Relaxed structures: YMnFeGe2

Biaxial strain was applied to YMnFeGe2 in the (001) plane. Positive strain is tensile. The atoms and the rest of the lattice relaxed, so that the only stress is the imposed one.

YMnFeGe2 (I-4m2), spin-polarized, relaxed in PBEsol (VASP):
{"group": "I-4m2", "cell": {"a": 3.888, "c": 10.473}, "sites": [["Fe", "2d", 0, 0.5, 0.75], ["Ge", "4e", 0, 0, 0.3783], ["Mn", "2c", 0, 0.5, 0.25], ["Y", "2a", 0, 0, 0]]}

YMnFeGe2 (I-4m2), spin-polarized, relaxed in LDA (our DFT code):
{"group": "I-4m2", "cell": {"a": 3.858, "c": 10.305}, "sites": [["Fe", "2d", 0, 0.5, 0.75], ["Ge", "4e", 0, 0, 0.3771], ["Mn", "2c", 0, 0.5, 0.25], ["Y", "2a", 0, 0, 0]]}

YMnFeGe2 (I-4m2), -0.75% biaxial strain in the (001) plane, spin-polarized, relaxed in PBEsol (VASP):
{"group": "I-4m2", "cell": {"a": 3.859, "c": 10.561}, "sites": [["Fe", "2d", 0, 0.5, 0.75], ["Ge", "4e", 0, 0, 0.3791], ["Mn", "2c", 0, 0.5, 0.25], ["Y", "2a", 0, 0, 0]]}

YMnFeGe2 (I-4m2), -0.75% biaxial strain in the (001) plane, spin-polarized, relaxed in LDA (our DFT code):
{"group": "I-4m2", "cell": {"a": 3.829, "c": 10.383}, "sites": [["Fe", "2d", 0, 0.5, 0.75], ["Ge", "4e", 0, 0, 0.3778], ["Mn", "2c", 0, 0.5, 0.25], ["Y", "2a", 0, 0, 0]]}

YMnFeGe2 (I-4m2), -0.75% biaxial strain in the (001) plane, spin-polarized, relaxed in r2SCAN (our DFT code) (doubtful):
{"group": "I-4m2", "cell": {"a": 3.944, "c": 10.999}, "sites": [["Fe", "2d", 0, 0.5, 0.75], ["Ge", "4e", 0, 0, 0.3864], ["Mn", "2c", 0, 0.5, 0.25], ["Y", "2a", 0, 0, 0]]}

YMnFeGe2 (I-4m2), +0.75% biaxial strain in the (001) plane, spin-polarized, relaxed in PBEsol (VASP):
{"group": "I-4m2", "cell": {"a": 3.917, "c": 10.391}, "sites": [["Fe", "2d", 0, 0.5, 0.75], ["Ge", "4e", 0, 0, 0.3775], ["Mn", "2c", 0, 0.5, 0.25], ["Y", "2a", 0, 0, 0]]}

YMnFeGe2 (I-4m2), +0.75% biaxial strain in the (001) plane, spin-polarized, relaxed in LDA (our DFT code):
{"group": "I-4m2", "cell": {"a": 3.887, "c": 10.231}, "sites": [["Fe", "2d", 0, 0.5, 0.75], ["Ge", "4e", 0, 0, 0.3764], ["Mn", "2c", 0, 0.5, 0.25], ["Y", "2a", 0, 0, 0]]}

YMnFeGe2 (I-4m2), +0.75% biaxial strain in the (001) plane, spin-polarized, relaxed in r2SCAN (our DFT code) (doubtful):
{"group": "I-4m2", "cell": {"a": 4.004, "c": 10.895}, "sites": [["Fe", "2d", 0, 0.5, 0.75], ["Ge", "4e", 0, 0, 0.3855], ["Mn", "2c", 0, 0.5, 0.25], ["Y", "2a", 0, 0, 0]]}

YMnFeGe2 (I-4m2), +1.5% biaxial strain in the (001) plane, spin-polarized, relaxed in PBEsol (VASP):
{"group": "I-4m2", "cell": {"a": 3.946, "c": 10.317}, "sites": [["Fe", "2d", 0, 0.5, 0.75], ["Ge", "4e", 0, 0, 0.3768], ["Mn", "2c", 0, 0.5, 0.25], ["Y", "2a", 0, 0, 0]]}

YMnFeGe2 (I-4m2), +1.5% biaxial strain in the (001) plane, spin-polarized, relaxed in LDA (our DFT code):
{"group": "I-4m2", "cell": {"a": 3.916, "c": 10.158}, "sites": [["Fe", "2d", 0, 0.5, 0.75], ["Ge", "4e", 0, 0, 0.3757], ["Mn", "2c", 0, 0.5, 0.25], ["Y", "2a", 0, 0, 0]]}

YMnFeGe2 (I-4m2), +1.5% biaxial strain in the (001) plane, spin-polarized, relaxed in r2SCAN (our DFT code) (doubtful):
{"group": "I-4m2", "cell": {"a": 4.034, "c": 10.846}, "sites": [["Fe", "2d", 0, 0.5, 0.75], ["Ge", "4e", 0, 0, 0.385], ["Mn", "2c", 0, 0.5, 0.25], ["Y", "2a", 0, 0, 0]]}

YMnFeGe2 (I-4m2), +1.5% biaxial strain in the (001) plane, other dimensions held, spin-polarized, relaxed in PBEsol (VASP):
{"group": "I-4m2", "cell": {"a": 3.946, "c": 10.473}, "sites": [["Fe", "2d", 0, 0.5, 0.75], ["Ge", "4e", 0, 0, 0.3769], ["Mn", "2c", 0, 0.5, 0.25], ["Y", "2a", 0, 0, 0]]}

YMnFeGe2 (I-4m2), +1.5% biaxial strain in the (001) plane, other dimensions held, spin-polarized, relaxed in LDA (our DFT code):
{"group": "I-4m2", "cell": {"a": 3.916, "c": 10.305}, "sites": [["Fe", "2d", 0, 0.5, 0.75], ["Ge", "4e", 0, 0, 0.3757], ["Mn", "2c", 0, 0.5, 0.25], ["Y", "2a", 0, 0, 0]]}

YMnFeGe2 (I-4m2), +1.5% biaxial strain in the (001) plane, other dimensions held, spin-polarized, relaxed in r2SCAN (our DFT code) (doubtful):
{"group": "I-4m2", "cell": {"a": 4.034, "c": 10.946}, "sites": [["Fe", "2d", 0, 0.5, 0.75], ["Ge", "4e", 0, 0, 0.3853], ["Mn", "2c", 0, 0.5, 0.25], ["Y", "2a", 0, 0, 0]]}
